Relaxed structures: TiMo3S2Se6

In TiMo3S2Se6, every Ti atom was replaced by V, Nb or Sn. Each began in the structure of TiMo3S2Se6, and the atoms and the lattice relaxed within its symmetry.

TiMo3S2Se6 (P3m1), relaxed in HSE06+D3(BJ):
{"group": "P3m1", "cell": {"a": 3.24, "c": 24.57}, "sites": [["Mo", "1b", "1/3", "2/3", 0.1237], ["Mo", "1c", "2/3", "1/3", 0.3782], ["Mo", "1c", "2/3", "1/3", 0.8788], ["S", "1b", "1/3", "2/3", 0.439], ["S", "1b", "1/3", "2/3", 0.9396], ["Se", "1b", "1/3", "2/3", 0.3104], ["Se", "1b", "1/3", "2/3", 0.811], ["Se", "1c", "2/3", "1/3", 0.0564], ["Se", "1c", "2/3", "1/3", 0.1909], ["Se", "1c", "2/3", "1/3", 0.5574], ["Se", "1c", "2/3", "1/3", 0.6907], ["Ti", "1b", "1/3", "2/3", 0.6239]]}

VMo3S2Se6 (P3m1), spin-polarized, relaxed in r2SCAN+D3(BJ):
{"group": "P3m1", "cell": {"a": 3.271, "c": 25.548}, "sites": [["Mo", "1b", "1/3", "2/3", 0.1235], ["Mo", "1c", "2/3", "1/3", 0.3797], ["Mo", "1c", "2/3", "1/3", 0.8777], ["S", "1b", "1/3", "2/3", 0.4387], ["S", "1b", "1/3", "2/3", 0.9367], ["Se", "1b", "1/3", "2/3", 0.314], ["Se", "1b", "1/3", "2/3", 0.8119], ["Se", "1c", "2/3", "1/3", 0.0583], ["Se", "1c", "2/3", "1/3", 0.1887], ["Se", "1c", "2/3", "1/3", 0.5612], ["Se", "1c", "2/3", "1/3", 0.6861], ["V", "1b", "1/3", "2/3", 0.6236]]}

VMo3S2Se6 (P3m1), spin-polarized, relaxed in rVV10:
{"group": "P3m1", "cell": {"a": 3.323, "c": 25.729}, "sites": [["Mo", "1b", "1/3", "2/3", 0.1233], ["Mo", "1c", "2/3", "1/3", 0.3802], ["Mo", "1c", "2/3", "1/3", 0.8778], ["S", "1b", "1/3", "2/3", 0.4395], ["S", "1b", "1/3", "2/3", 0.9371], ["Se", "1b", "1/3", "2/3", 0.3136], ["Se", "1b", "1/3", "2/3", 0.8113], ["Se", "1c", "2/3", "1/3", 0.0573], ["Se", "1c", "2/3", "1/3", 0.1893], ["Se", "1c", "2/3", "1/3", 0.5606], ["Se", "1c", "2/3", "1/3", 0.6866], ["V", "1b", "1/3", "2/3", 0.6235]]}

VMo3S2Se6 (P3m1), spin-polarized, relaxed in HSE06+D3(BJ):
{"group": "P3m1", "cell": {"a": 3.204, "c": 24.582}, "sites": [["Mo", "1b", "1/3", "2/3", 0.1239], ["Mo", "1c", "2/3", "1/3", 0.3794], ["Mo", "1c", "2/3", "1/3", 0.8775], ["S", "1b", "1/3", "2/3", 0.4408], ["S", "1b", "1/3", "2/3", 0.9388], ["Se", "1b", "1/3", "2/3", 0.3112], ["Se", "1b", "1/3", "2/3", 0.8093], ["Se", "1c", "2/3", "1/3", 0.0561], ["Se", "1c", "2/3", "1/3", 0.1916], ["Se", "1c", "2/3", "1/3", 0.5591], ["Se", "1c", "2/3", "1/3", 0.6885], ["V", "1b", "1/3", "2/3", 0.6238]]}

NbMo3S2Se6 (P3m1), relaxed in rVV10:
{"group": "P3m1", "cell": {"a": 3.356, "c": 25.788}, "sites": [["Mo", "1b", "1/3", "2/3", 0.1232], ["Mo", "1c", "2/3", "1/3", 0.3782], ["Mo", "1c", "2/3", "1/3", 0.8797], ["Nb", "1b", "1/3", "2/3", 0.6237], ["S", "1b", "1/3", "2/3", 0.4369], ["S", "1b", "1/3", "2/3", 0.9384], ["Se", "1b", "1/3", "2/3", 0.3122], ["Se", "1b", "1/3", "2/3", 0.8137], ["Se", "1c", "2/3", "1/3", 0.0578], ["Se", "1c", "2/3", "1/3", 0.1886], ["Se", "1c", "2/3", "1/3", 0.556], ["Se", "1c", "2/3", "1/3", 0.6916]]}

NbMo3S2Se6 (P3m1), relaxed in HSE06+D3(BJ):
{"group": "P3m1", "cell": {"a": 3.237, "c": 24.599}, "sites": [["Mo", "1b", "1/3", "2/3", 0.1236], ["Mo", "1c", "2/3", "1/3", 0.3779], ["Mo", "1c", "2/3", "1/3", 0.8791], ["Nb", "1b", "1/3", "2/3", 0.624], ["S", "1b", "1/3", "2/3", 0.4387], ["S", "1b", "1/3", "2/3", 0.9399], ["Se", "1b", "1/3", "2/3", 0.3102], ["Se", "1b", "1/3", "2/3", 0.8114], ["Se", "1c", "2/3", "1/3", 0.0563], ["Se", "1c", "2/3", "1/3", 0.1907], ["Se", "1c", "2/3", "1/3", 0.5543], ["Se", "1c", "2/3", "1/3", 0.6939]]}

SnMo3S2Se6 (P3m1), relaxed in r2SCAN+D3(BJ):
{"group": "P3m1", "cell": {"a": 3.358, "c": 25.773}, "sites": [["Mo", "1b", "1/3", "2/3", 0.1237], ["Mo", "1c", "2/3", "1/3", 0.3748], ["Mo", "1c", "2/3", "1/3", 0.8824], ["S", "1b", "1/3", "2/3", 0.4323], ["S", "1b", "1/3", "2/3", 0.9399], ["Se", "1b", "1/3", "2/3", 0.3108], ["Se", "1b", "1/3", "2/3", 0.8183], ["Se", "1c", "2/3", "1/3", 0.0601], ["Se", "1c", "2/3", "1/3", 0.1871], ["Se", "1c", "2/3", "1/3", 0.5523], ["Se", "1c", "2/3", "1/3", 0.6949], ["Sn", "1b", "1/3", "2/3", 0.6235]]}

SnMo3S2Se6 (P3m1), relaxed in rVV10:
{"group": "P3m1", "cell": {"a": 3.37, "c": 26.532}, "sites": [["Mo", "1b", "1/3", "2/3", 0.1235], ["Mo", "1c", "2/3", "1/3", 0.3708], ["Mo", "1c", "2/3", "1/3", 0.8868], ["S", "1b", "1/3", "2/3", 0.4277], ["S", "1b", "1/3", "2/3", 0.9438], ["Se", "1b", "1/3", "2/3", 0.3068], ["Se", "1b", "1/3", "2/3", 0.8229], ["Se", "1c", "2/3", "1/3", 0.0601], ["Se", "1c", "2/3", "1/3", 0.1869], ["Se", "1c", "2/3", "1/3", 0.5451], ["Se", "1c", "2/3", "1/3", 0.7023], ["Sn", "1b", "1/3", "2/3", 0.6233]]}

SnMo3S2Se6 (P3m1), relaxed in HSE06+D3(BJ):
{"group": "P3m1", "cell": {"a": 3.267, "c": 25.076}, "sites": [["Mo", "1b", "1/3", "2/3", 0.1239], ["Mo", "1c", "2/3", "1/3", 0.3726], ["Mo", "1c", "2/3", "1/3", 0.8842], ["S", "1b", "1/3", "2/3", 0.4319], ["S", "1b", "1/3", "2/3", 0.9436], ["Se", "1b", "1/3", "2/3", 0.3066], ["Se", "1b", "1/3", "2/3", 0.8182], ["Se", "1c", "2/3", "1/3", 0.0583], ["Se", "1c", "2/3", "1/3", 0.1894], ["Se", "1c", "2/3", "1/3", 0.5478], ["Se", "1c", "2/3", "1/3", 0.6997], ["Sn", "1b", "1/3", "2/3", 0.6238]]}
